Relaxed structures: InGeTe

In InGeTe, a fraction x of the Ge atoms was replaced by Pb. Every composition used one cell of 12 atoms with 4 of these sites, and the atoms and the lattice relaxed.

InGeTe (C2/m), relaxed in r2SCAN+D3(BJ):
{"group": "C2/m", "cell": {"a": 7.26, "b": 4.193, "c": 12.531, "beta": 101.15}, "sites": [["Ge", "4i", 0.1771, 0, 0.5311], ["In", "4i", 0.2482, 0, 0.7442], ["Te", "4i", 0.1205, 0.5, 0.8608]]}

InGeTe (C2/m), relaxed in rVV10:
{"group": "C2/m", "cell": {"a": 7.433, "b": 4.294, "c": 12.554, "beta": 101.42}, "sites": [["Ge", "4i", 0.1772, 0, 0.5313], ["In", "4i", 0.25, 0, 0.7492], ["Te", "4i", 0.1229, 0.5, 0.8675]]}

In4PbGe3Te4 (Pm), relaxed in rVV10:
{"group": "Pm", "cell": {"a": 7.617, "b": 4.386, "c": 12.635, "beta": 101.66}, "sites": [["Ge", "1a", 0.8034, 0, 0.4654], ["Ge", "1b", 0.3395, 0.5, 0.4593], ["Ge", "1b", 0.6752, 0.5, 0.5294], ["In", "1a", 0.2555, 0, 0.7668], ["In", "1a", 0.7427, 0, 0.2486], ["In", "1b", 0.256, 0.5, 0.243], ["In", "1b", 0.7476, 0.5, 0.7484], ["Pb", "1a", 0.1777, 0, 0.532], ["Te", "1a", 0.3773, 0, 0.126], ["Te", "1a", 0.631, 0, 0.8685], ["Te", "1b", 0.114, 0.5, 0.8732], ["Te", "1b", 0.8799, 0.5, 0.1394]]}

In2PbGeTe2 (Cm), relaxed in r2SCAN+D3(BJ):
{"group": "Cm", "cell": {"a": 7.591, "b": 4.385, "c": 12.709, "beta": 101.47}, "sites": [["Ge", "2a", 0.1816, 0, 0.5446], ["In", "2a", 0.2463, 0.5, 0.2389], ["In", "2a", 0.2515, 0, 0.7544], ["Pb", "2a", 0.323, 0.5, 0.4691], ["Te", "2a", 0.1204, 0.5, 0.8611], ["Te", "2a", 0.3772, 0, 0.1318]]}

In4Pb3GeTe4 (Pm), unstable to distortion according to a learned potential, relaxed in rVV10:
{"group": "Pm", "cell": {"a": 7.965, "b": 4.514, "c": 12.933, "beta": 102.03}, "sites": [["Ge", "1b", 0.3196, 0.5, 0.4545], ["In", "1a", 0.2591, 0, 0.7704], ["In", "1a", 0.741, 0, 0.2191], ["In", "1b", 0.2508, 0.5, 0.2401], ["In", "1b", 0.7503, 0.5, 0.777], ["Pb", "1a", 0.195, 0, 0.5372], ["Pb", "1a", 0.8206, 0, 0.4495], ["Pb", "1b", 0.6625, 0.5, 0.5444], ["Te", "1a", 0.3704, 0, 0.1284], ["Te", "1a", 0.6212, 0, 0.8835], ["Te", "1b", 0.121, 0.5, 0.8722], ["Te", "1b", 0.8885, 0.5, 0.1237]]}

InPbTe (C2/m), relaxed in r2SCAN+D3(BJ):
{"group": "C2/m", "cell": {"a": 7.868, "b": 4.513, "c": 13.028, "beta": 101.69}, "sites": [["In", "4i", 0.243, 0.5, 0.2265], ["Pb", "4i", 0.182, 0, 0.5485], ["Te", "4i", 0.1226, 0.5, 0.8718]]}

InPbTe (C2/m), relaxed in rVV10:
{"group": "C2/m", "cell": {"a": 7.94, "b": 4.607, "c": 13.222, "beta": 101.54}, "sites": [["In", "4i", 0.2395, 0.5, 0.2193], ["Pb", "4i", 0.1846, 0, 0.5523], ["Te", "4i", 0.1279, 0.5, 0.881]]}
